Relaxed structures: Y4Ga3Al

One point defect at a time was put into Y4Ga3Al: Ga vacancy (site 3 of 3); Al interstitial; Xe interstitial. The perfect cell has 32 atoms. Its lattice was held, and the atoms relaxed.

Y4Ga3Al (Pmm2), relaxed in r2SCAN:
{"group": "Pmm2", "cell": {"a": 4.079, "b": 4.362, "c": 10.914}, "sites": [["Al", "1d", 0.5, 0.5, 0.9285], ["Ga", "1a", 0, 0, 0.2852], ["Ga", "1b", 0, 0.5, 0.7809], ["Ga", "1c", 0.5, 0, 0.4336], ["Y", "1a", 0, 0, 0.9996], ["Y", "1b", 0, 0.5, 0.4964], ["Y", "1c", 0.5, 0, 0.7173], ["Y", "1d", 0.5, 0.5, 0.2219]]}

Y4Ga3Al (Pmm2), relaxed in PBEsol:
{"group": "Pmm2", "cell": {"a": 4.033, "b": 4.295, "c": 10.862}, "sites": [["Al", "1d", 0.5, 0.5, 0.9292], ["Ga", "1a", 0, 0, 0.2844], ["Ga", "1b", 0, 0.5, 0.7802], ["Ga", "1c", 0.5, 0, 0.434], ["Y", "1a", 0, 0, 0.0014], ["Y", "1b", 0, 0.5, 0.4979], ["Y", "1c", 0.5, 0, 0.7157], ["Y", "1d", 0.5, 0.5, 0.2207]]}

Y4Ga3Al (Pmm2), relaxed in r2SCAN+rVV10:
{"group": "Pmm2", "cell": {"a": 4.066, "b": 4.345, "c": 10.887}, "sites": [["Al", "1d", 0.5, 0.5, 0.9285], ["Ga", "1a", 0, 0, 0.2852], ["Ga", "1b", 0, 0.5, 0.7807], ["Ga", "1c", 0.5, 0, 0.4336], ["Y", "1a", 0, 0, 0.0002], ["Y", "1b", 0, 0.5, 0.4968], ["Y", "1c", 0.5, 0, 0.7168], ["Y", "1d", 0.5, 0.5, 0.2217]]}

A neutral Ga vacancy (site 3 of 3) in Y4Ga3Al (Pmm2), 32-atom cell, relaxed in r2SCAN:
{"group": "Fmm2", "cell": {"a": 8.724, "b": 16.317, "c": 21.828}, "sites": [["Al", "8b", 0.25, 0.25, 0.1614], ["Al", "8d", 0.2487, 0, 0.6605], ["Ga", "4a", 0, 0, 0.4077], ["Ga", "8c", 0, 0.1251, 0.4828], ["Ga", "8c", 0, 0.1255, 0.9815], ["Ga", "8c", 0, 0.2496, 0.9076], ["Ga", "16e", 0.2489, 0.1244, 0.7355], ["Y", "4a", 0, 0, 0.2674], ["Y", "4a", 0, 0, 0.7643], ["Y", "8b", 0.25, 0.25, 0.0144], ["Y", "8c", 0, 0.1244, 0.1249], ["Y", "8c", 0, 0.1261, 0.6247], ["Y", "8c", 0, 0.2499, 0.7663], ["Y", "8d", 0.2481, 0, 0.0144], ["Y", "16e", 0.2474, 0.128, 0.3766]]}

A neutral Ga vacancy (site 3 of 3) in Y4Ga3Al (Pmm2), 32-atom cell, relaxed in PBEsol:
{"group": "Fmm2", "cell": {"a": 8.589, "b": 16.13, "c": 21.725}, "sites": [["Al", "8b", 0.25, 0.25, 0.161], ["Al", "8d", 0.2483, 0, 0.6602], ["Ga", "4a", 0, 0, 0.4073], ["Ga", "8c", 0, 0.1248, 0.9818], ["Ga", "8c", 0, 0.1251, 0.4829], ["Ga", "8c", 0, 0.25, 0.4075], ["Ga", "16e", 0.2492, 0.1245, 0.7358], ["Y", "4a", 0, 0, 0.2677], ["Y", "4a", 0, 0, 0.7653], ["Y", "8b", 0.25, 0.25, 0.0149], ["Y", "8c", 0, 0.1241, 0.124], ["Y", "8c", 0, 0.1261, 0.6238], ["Y", "8c", 0, 0.25, 0.2673], ["Y", "8d", 0.2495, 0, 0.015], ["Y", "16e", 0.2492, 0.1272, 0.3762]]}

A neutral Xe interstitial in Y4Ga3Al (Pmm2), 32-atom cell, relaxed in r2SCAN:
{"group": "Fmm2", "cell": {"a": 8.724, "b": 16.317, "c": 21.828}, "sites": [["Al", "8c", 0, 0.1327, 0.0401], ["Al", "8c", 0, 0.1352, 0.5411], ["Ga", "4a", 0, 0, 0.1133], ["Ga", "4a", 0, 0, 0.6073], ["Ga", "8b", 0.25, 0.25, 0.3529], ["Ga", "8c", 0, 0.2477, 0.1158], ["Ga", "8d", 0.2329, 0, 0.8531], ["Ga", "16e", 0.2499, 0.1241, 0.2813], ["Xe", "4a", 0, 0, 0.4524], ["Y", "4a", 0, 0, 0.252], ["Y", "4a", 0, 0, 0.7478], ["Y", "8b", 0.25, 0.25, 0.4982], ["Y", "8c", 0, 0.1254, 0.8885], ["Y", "8c", 0, 0.1436, 0.3821], ["Y", "8c", 0, 0.249, 0.7501], ["Y", "8d", 0.2098, 0, 0.0065], ["Y", "16e", 0.2486, 0.1247, 0.6421]]}

A neutral Xe interstitial in Y4Ga3Al (Pmm2), 32-atom cell, relaxed in PBEsol:
{"group": "Fmm2", "cell": {"a": 8.589, "b": 16.13, "c": 21.725}, "sites": [["Al", "8c", 0, 0.1339, 0.0399], ["Al", "8c", 0, 0.1355, 0.5404], ["Ga", "4a", 0, 0, 0.1136], ["Ga", "4a", 0, 0, 0.6071], ["Ga", "8b", 0.25, 0.25, 0.3529], ["Ga", "8c", 0, 0.2479, 0.1167], ["Ga", "8d", 0.2336, 0, 0.8544], ["Ga", "16e", 0.2498, 0.1239, 0.781], ["Xe", "4a", 0, 0, 0.4531], ["Y", "4a", 0, 0, 0.2515], ["Y", "4a", 0, 0, 0.7475], ["Y", "8b", 0.25, 0.25, 0.4965], ["Y", "8c", 0, 0.1264, 0.8891], ["Y", "8c", 0, 0.1427, 0.382], ["Y", "8c", 0, 0.2491, 0.7499], ["Y", "8d", 0.2076, 0, 0.0058], ["Y", "16e", 0.2482, 0.1243, 0.6427]]}

A neutral Xe interstitial in Y4Ga3Al (Pmm2), 32-atom cell, relaxed in r2SCAN+rVV10:
{"group": "Fmm2", "cell": {"a": 8.69, "b": 16.262, "c": 21.773}, "sites": [["Al", "8c", 0, 0.1329, 0.4599], ["Al", "8c", 0, 0.1352, 0.9591], ["Ga", "4a", 0, 0, 0.3866], ["Ga", "4a", 0, 0, 0.8928], ["Ga", "8b", 0.25, 0.25, 0.1471], ["Ga", "8c", 0, 0.2478, 0.3841], ["Ga", "8d", 0.2333, 0, 0.6467], ["Ga", "16e", 0.2499, 0.124, 0.7187], ["Xe", "4a", 0, 0, 0.0475], ["Y", "4a", 0, 0, 0.248], ["Y", "4a", 0, 0, 0.7523], ["Y", "8b", 0.25, 0.25, 0.0022], ["Y", "8c", 0, 0.1255, 0.6113], ["Y", "8c", 0, 0.1434, 0.1179], ["Y", "8c", 0, 0.249, 0.7499], ["Y", "8d", 0.2095, 0, 0.4937], ["Y", "16e", 0.2485, 0.1246, 0.8577]]}
